Relaxed structures: Hf2WMoN4

A uniaxial stress strained Hf2WMoN4 along [010]. Positive strain is tensile. Indices refer to the conventional cell of the ordered crystal (C2/m). On the hexagonal axes of the simpler crystal in which Mo and W aren't told apart, [010] is of the type <11-20>. The atoms and the rest of the lattice relaxed, so that the only stress is the imposed one.

Hf2WMoN4 (C2/m), unstable to distortion according to a learned potential, relaxed in PBEsol (VASP):
{"group": "C2/m", "cell": {"a": 12.643, "b": 2.916, "c": 5.053, "beta": 113.53}, "sites": [["Hf", "4i", 0.249, 0.5, 0.7494], ["Mo", "2d", 0, 0.5, 0.5], ["N", "4i", 0.1208, 0.5, 0.2846], ["N", "4i", 0.1212, 0, 0.7908], ["W", "2a", 0, 0, 0]]}

Hf2WMoN4 (C2/m), -1.2% uniaxial strain along [010], relaxed in r2SCAN (VASP):
{"group": "C2/m", "cell": {"a": 12.694, "b": 2.907, "c": 5.117, "beta": 113.66}, "sites": [["Hf", "4i", 0.2488, 0.5, 0.7493], ["Mo", "2d", 0, 0.5, 0.5], ["N", "4i", 0.1222, 0.5, 0.2876], ["N", "4i", 0.1227, 0, 0.7952], ["W", "2a", 0, 0, 0]]}

Hf2WMoN4 (C2/m), -1.2% uniaxial strain along [010], relaxed in PBEsol (VASP):
{"group": "C2/m", "cell": {"a": 12.664, "b": 2.882, "c": 5.075, "beta": 113.53}, "sites": [["Hf", "4i", 0.2489, 0.5, 0.7494], ["Mo", "2d", 0, 0.5, 0.5], ["N", "4i", 0.1207, 0.5, 0.287], ["N", "4i", 0.121, 0, 0.793], ["W", "2a", 0, 0, 0]]}

Hf2WMoN4 (C2/m), +1.2% uniaxial strain along [010], relaxed in r2SCAN (VASP):
{"group": "C2/m", "cell": {"a": 12.64, "b": 2.977, "c": 5.079, "beta": 113.68}, "sites": [["Hf", "4i", 0.2488, 0.5, 0.7484], ["Mo", "2d", 0, 0.5, 0.5], ["N", "4i", 0.1225, 0.5, 0.9616], ["N", "4i", 0.1233, 0, 0.455], ["W", "2a", 0, 0, 0]]}

Hf2WMoN4 (C2/m), +1.2% uniaxial strain along [010], relaxed in PBEsol (VASP):
{"group": "C2/m", "cell": {"a": 12.612, "b": 2.952, "c": 5.032, "beta": 113.47}, "sites": [["Hf", "4i", 0.249, 0.5, 0.7485], ["Mo", "2d", 0, 0.5, 0.5], ["N", "4i", 0.1208, 0.5, 0.9594], ["N", "4i", 0.1213, 0, 0.4539], ["W", "2a", 0, 0, 0]]}

Hf2WMoN4 (C2/m), +2.4% uniaxial strain along [010], relaxed in r2SCAN (VASP):
{"group": "C2/m", "cell": {"a": 12.607, "b": 3.012, "c": 5.061, "beta": 113.64}, "sites": [["Hf", "4i", 0.2488, 0.5, 0.7484], ["Mo", "2d", 0, 0.5, 0.5], ["N", "4i", 0.1226, 0.5, 0.9639], ["N", "4i", 0.1236, 0, 0.4573], ["W", "2a", 0, 0, 0]]}

Hf2WMoN4 (C2/m), +2.4% uniaxial strain along [010], relaxed in PBEsol (VASP):
{"group": "C2/m", "cell": {"a": 12.578, "b": 2.987, "c": 5.016, "beta": 113.43}, "sites": [["Hf", "4i", 0.2489, 0.5, 0.7486], ["Mo", "2d", 0, 0.5, 0.5], ["N", "4i", 0.1209, 0.5, 0.9616], ["N", "4i", 0.1215, 0, 0.456], ["W", "2a", 0, 0, 0]]}

Hf2WMoN4 (C2/m), +2.4% uniaxial strain along [010], other dimensions held, relaxed in r2SCAN (VASP):
{"group": "C2/m", "cell": {"a": 12.669, "b": 3.012, "c": 5.098, "beta": 113.69}, "sites": [["Hf", "4i", 0.2488, 0.5, 0.7493], ["Mo", "2d", 0, 0.5, 0.5], ["N", "4i", 0.1227, 0.5, 0.2824], ["N", "4i", 0.1236, 0, 0.7911], ["W", "2a", 0, 0, 0]]}

Hf2WMoN4 (C2/m), +2.4% uniaxial strain along [010], other dimensions held, relaxed in PBEsol (VASP):
{"group": "C2/m", "cell": {"a": 12.641, "b": 2.987, "c": 5.054, "beta": 113.54}, "sites": [["Hf", "4i", 0.2489, 0.5, 0.7494], ["Mo", "2d", 0, 0.5, 0.5], ["N", "4i", 0.1209, 0.5, 0.2811], ["N", "4i", 0.1215, 0, 0.7881], ["W", "2a", 0, 0, 0]]}
